Computed properties of Ca3Au3SbPAs (P-6)

This crystal was modelled from Ca3Ag3P2As (P-62m; itself made from CaAgP by substitution) by replacing 50% of the P by Sb in an ordered pattern, then replacing Ag by Au.

The geometry is from PBEsol (VASP, 520 eV cutoff) under symmetry constraints. Values from the machine-learned potential MACE-MPA-0 follow a separate relaxation.

Computing times, on virtual CPUs of a shared server
Method | k-points | One run
PBEsol (VASP) | 5×5×7 | 2.1 min on 1 CPU
SCAN (VASP) | 5×5×7 | 7.6 min on 1 CPU
MACE-MPA-0 | n/a | under 1 s on 1 CPU
One run is the wall time to compute the 9-atom cell from scratch, at fixed geometry with those k-points, plus any analysis of its bands, orbitals and charges, which differs between methods.

The density of states is a broadened average over interpolated bands, and can be 20% or more from the value at the Fermi level itself. The orbitals' densities at the program's own Fermi level add up to more than the PBEsol density of states. Two such values in three are over 10% too low, and some by half. The formation energy's elemental references include orthorhombic P.

Property | PBEsol | MACE-MPA-0
Formation energy (eV/atom) | −0.809 | −0.763
Volume per atom (Å³) | 20.92 | 22.36
Bulk modulus (GPa) | n/a | 61
Density of states at E_F (states/eV per atom) | 0.07 | n/a

It has no band gap in PBEsol.

At 0 K, MACE-MPA-0 finds it unstable, with imaginary vibration at the zone centre (down to 41i cm⁻¹).

The crystal is hexagonal (P-6). Its primitive cell in POSCAR format:
Ca3Au3SbPAs
1.0
3.5598 -6.1657 0
3.5598 6.1657 0
0 0 4.289
Sb P Ca As Au
1 1 3 1 3
Direct
0.3333 0.6667 0
0.6667 0.3333 0
0.5997 0.0145 0.5
0.4148 0.4003 0.5
0.9855 0.5852 0.5
0 0 0.5
0.2708 0.022 0
0.7512 0.7292 0
0.978 0.2488 0